Relaxed structures: Hf5RuZn4

In Hf5RuZn4, one Hf atom in 20 (site 1 of 3) was replaced by Ti, Zr or Nb. All runs used one cell of 40 atoms, in which the atoms and the lattice relaxed.

Hf5RuZn4 (P4/mmm), relaxed in SG4 (VASP):
{"group": "P4/mmm", "cell": {"a": 3.245, "c": 16.289}, "sites": [["Hf", "1a", 0, 0, 0], ["Hf", "2g", 0, 0, 0.2011], ["Hf", "2g", 0, 0, 0.4033], ["Ru", "1d", 0.5, 0.5, 0.5], ["Zn", "2h", 0.5, 0.5, 0.1004], ["Zn", "2h", 0.5, 0.5, 0.3009]]}

Ti substituting for Hf (site 1 of 3) in Hf5RuZn4 (P4/mmm), 1 in 20, relaxed in r2SCAN (our DFT code):
{"group": "I4/mmm", "cell": {"a": 6.515, "c": 32.746}, "sites": [["Hf", "2b", 0, 0, 0.5], ["Hf", "4c", 0, 0.5, 0], ["Hf", "4e", 0, 0, 0.1003], ["Hf", "4e", 0, 0, 0.201], ["Hf", "4e", 0, 0, 0.2987], ["Hf", "4e", 0, 0, 0.4015], ["Hf", "8g", 0, 0.5, 0.0999], ["Hf", "8g", 0, 0.5, 0.2013], ["Ru", "8f", 0.25, 0.25, 0.25], ["Ti", "2a", 0, 0, 0], ["Zn", "16m", 0.2438, 0.2438, 0.0488], ["Zn", "16m", 0.2482, 0.2482, 0.3502]]}

Ti substituting for Hf (site 1 of 3) in Hf5RuZn4 (P4/mmm), 1 in 20, relaxed in PBEsol (our DFT code):
{"group": "I4/mmm", "cell": {"a": 6.474, "c": 32.491}, "sites": [["Hf", "2b", 0, 0, 0.5], ["Hf", "4c", 0, 0.5, 0], ["Hf", "4e", 0, 0, 0.1007], ["Hf", "4e", 0, 0, 0.201], ["Hf", "4e", 0, 0, 0.2985], ["Hf", "4e", 0, 0, 0.4017], ["Hf", "8g", 0, 0.5, 0.0999], ["Hf", "8g", 0, 0.5, 0.2014], ["Ru", "8f", 0.25, 0.25, 0.25], ["Ti", "2a", 0, 0, 0], ["Zn", "16m", 0.243, 0.243, 0.0488], ["Zn", "16m", 0.2476, 0.2476, 0.3502]]}

Ti substituting for Hf (site 1 of 3) in Hf5RuZn4 (P4/mmm), 1 in 20, relaxed in SG4 (VASP):
{"group": "I4/mmm", "cell": {"a": 6.48, "c": 32.483}, "sites": [["Hf", "2b", 0, 0, 0.5], ["Hf", "4c", 0, 0.5, 0], ["Hf", "4e", 0, 0, 0.1007], ["Hf", "4e", 0, 0, 0.2012], ["Hf", "4e", 0, 0, 0.2983], ["Hf", "4e", 0, 0, 0.4015], ["Hf", "8g", 0, 0.5, 0.1], ["Hf", "8g", 0, 0.5, 0.2015], ["Ru", "8f", 0.25, 0.25, 0.25], ["Ti", "2a", 0, 0, 0], ["Zn", "16m", 0.2434, 0.2434, 0.0489], ["Zn", "16m", 0.2478, 0.2478, 0.3501]]}

Ti substituting for Hf (site 1 of 3) in Hf5RuZn4 (P4/mmm), 1 in 20, relaxed in r2SCAN+rVV10 (our DFT code):
{"group": "I4/mmm", "cell": {"a": 6.489, "c": 32.603}, "sites": [["Hf", "2b", 0, 0, 0.5], ["Hf", "4c", 0, 0.5, 0], ["Hf", "4e", 0, 0, 0.1003], ["Hf", "4e", 0, 0, 0.2008], ["Hf", "4e", 0, 0, 0.2988], ["Hf", "4e", 0, 0, 0.4015], ["Hf", "8g", 0, 0.5, 0.0999], ["Hf", "8g", 0, 0.5, 0.2011], ["Ru", "8f", 0.25, 0.25, 0.25], ["Ti", "2a", 0, 0, 0], ["Zn", "16m", 0.2438, 0.2438, 0.0489], ["Zn", "16m", 0.2482, 0.2482, 0.3502]]}

Zr substituting for Hf (site 1 of 3) in Hf5RuZn4 (P4/mmm), 1 in 20, relaxed in r2SCAN (our DFT code):
{"group": "I4/mmm", "cell": {"a": 6.521, "c": 32.96}, "sites": [["Hf", "2b", 0, 0, 0.5], ["Hf", "4c", 0, 0.5, 0], ["Hf", "4e", 0, 0, 0.1004], ["Hf", "4e", 0, 0, 0.2015], ["Hf", "4e", 0, 0, 0.2987], ["Hf", "4e", 0, 0, 0.3986], ["Hf", "8g", 0, 0.5, 0.1005], ["Hf", "8g", 0, 0.5, 0.2013], ["Ru", "8f", 0.25, 0.25, 0.25], ["Zn", "16m", 0.2475, 0.2475, 0.4493], ["Zn", "16m", 0.2491, 0.2491, 0.1505], ["Zr", "2a", 0, 0, 0]]}

Zr substituting for Hf (site 1 of 3) in Hf5RuZn4 (P4/mmm), 1 in 20, relaxed in PBEsol (our DFT code):
{"group": "I4/mmm", "cell": {"a": 6.49, "c": 32.585}, "sites": [["Hf", "2b", 0, 0, 0.5], ["Hf", "4c", 0, 0.5, 0], ["Hf", "4e", 0, 0, 0.1003], ["Hf", "4e", 0, 0, 0.2017], ["Hf", "4e", 0, 0, 0.2985], ["Hf", "4e", 0, 0, 0.3986], ["Hf", "8g", 0, 0.5, 0.1005], ["Hf", "8g", 0, 0.5, 0.2015], ["Ru", "8f", 0.25, 0.25, 0.25], ["Zn", "16m", 0.2477, 0.2477, 0.4495], ["Zn", "16m", 0.2491, 0.2491, 0.1505], ["Zr", "2a", 0, 0, 0]]}

Zr substituting for Hf (site 1 of 3) in Hf5RuZn4 (P4/mmm), 1 in 20, relaxed in SG4 (VASP):
{"group": "I4/mmm", "cell": {"a": 6.487, "c": 32.67}, "sites": [["Hf", "2b", 0, 0, 0.5], ["Hf", "4c", 0, 0.5, 0], ["Hf", "4e", 0, 0, 0.1004], ["Hf", "4e", 0, 0, 0.2018], ["Hf", "4e", 0, 0, 0.2984], ["Hf", "4e", 0, 0, 0.3986], ["Hf", "8g", 0, 0.5, 0.1005], ["Hf", "8g", 0, 0.5, 0.2016], ["Ru", "8f", 0.25, 0.25, 0.25], ["Zn", "16m", 0.2477, 0.2477, 0.4494], ["Zn", "16m", 0.249, 0.249, 0.1506], ["Zr", "2a", 0, 0, 0]]}

Zr substituting for Hf (site 1 of 3) in Hf5RuZn4 (P4/mmm), 1 in 20, relaxed in r2SCAN+rVV10 (our DFT code):
{"group": "I4/mmm", "cell": {"a": 6.497, "c": 32.802}, "sites": [["Hf", "2b", 0, 0, 0.5], ["Hf", "4c", 0, 0.5, 0], ["Hf", "4e", 0, 0, 0.1004], ["Hf", "4e", 0, 0, 0.2014], ["Hf", "4e", 0, 0, 0.2988], ["Hf", "4e", 0, 0, 0.3986], ["Hf", "8g", 0, 0.5, 0.1005], ["Hf", "8g", 0, 0.5, 0.2012], ["Ru", "8f", 0.25, 0.25, 0.25], ["Zn", "16m", 0.2474, 0.2474, 0.4493], ["Zn", "16m", 0.2491, 0.2491, 0.1505], ["Zr", "2a", 0, 0, 0]]}

Nb substituting for Hf (site 1 of 3) in Hf5RuZn4 (P4/mmm), 1 in 20, relaxed in r2SCAN (our DFT code):
{"group": "I4/mmm", "cell": {"a": 6.51, "c": 32.851}, "sites": [["Hf", "2b", 0, 0, 0.5], ["Hf", "4c", 0, 0.5, 0], ["Hf", "4e", 0, 0, 0.099], ["Hf", "4e", 0, 0, 0.2012], ["Hf", "4e", 0, 0, 0.2989], ["Hf", "4e", 0, 0, 0.3999], ["Hf", "8g", 0, 0.5, 0.1002], ["Hf", "8g", 0, 0.5, 0.2013], ["Nb", "2a", 0, 0, 0], ["Ru", "8f", 0.25, 0.25, 0.25], ["Zn", "16m", 0.2494, 0.2494, 0.15], ["Zn", "16m", 0.2495, 0.2495, 0.0496]]}

Nb substituting for Hf (site 1 of 3) in Hf5RuZn4 (P4/mmm), 1 in 20, relaxed in PBEsol (our DFT code):
{"group": "I4/mmm", "cell": {"a": 6.469, "c": 32.609}, "sites": [["Hf", "2b", 0, 0, 0.5], ["Hf", "4c", 0, 0.5, 0], ["Hf", "4e", 0, 0, 0.0994], ["Hf", "4e", 0, 0, 0.2013], ["Hf", "4e", 0, 0, 0.2988], ["Hf", "4e", 0, 0, 0.4002], ["Hf", "8g", 0, 0.5, 0.1002], ["Hf", "8g", 0, 0.5, 0.2014], ["Nb", "2a", 0, 0, 0], ["Ru", "8f", 0.25, 0.25, 0.25], ["Zn", "16m", 0.2486, 0.2486, 0.0495], ["Zn", "16m", 0.2499, 0.2499, 0.15]]}

Nb substituting for Hf (site 1 of 3) in Hf5RuZn4 (P4/mmm), 1 in 20, relaxed in SG4 (VASP):
{"group": "I4/mmm", "cell": {"a": 6.468, "c": 32.653}, "sites": [["Hf", "2b", 0, 0, 0.5], ["Hf", "4c", 0, 0.5, 0], ["Hf", "4e", 0, 0, 0.0994], ["Hf", "4e", 0, 0, 0.2015], ["Hf", "4e", 0, 0, 0.2987], ["Hf", "4e", 0, 0, 0.4001], ["Hf", "8g", 0, 0.5, 0.1003], ["Hf", "8g", 0, 0.5, 0.2016], ["Nb", "2a", 0, 0, 0], ["Ru", "8f", 0.25, 0.25, 0.25], ["Zn", "16m", 0.2487, 0.2487, 0.0496], ["Zn", "16m", 0.2499, 0.2499, 0.1501]]}

Nb substituting for Hf (site 1 of 3) in Hf5RuZn4 (P4/mmm), 1 in 20, relaxed in r2SCAN+rVV10 (our DFT code):
{"group": "I4/mmm", "cell": {"a": 6.488, "c": 32.678}, "sites": [["Hf", "2b", 0, 0, 0.5], ["Hf", "4c", 0, 0.5, 0], ["Hf", "4e", 0, 0, 0.0991], ["Hf", "4e", 0, 0, 0.2012], ["Hf", "4e", 0, 0, 0.299], ["Hf", "4e", 0, 0, 0.3999], ["Hf", "8g", 0, 0.5, 0.1002], ["Hf", "8g", 0, 0.5, 0.2012], ["Nb", "2a", 0, 0, 0], ["Ru", "8f", 0.25, 0.25, 0.25], ["Zn", "16m", 0.2493, 0.2493, 0.15], ["Zn", "16m", 0.2496, 0.2496, 0.0496]]}
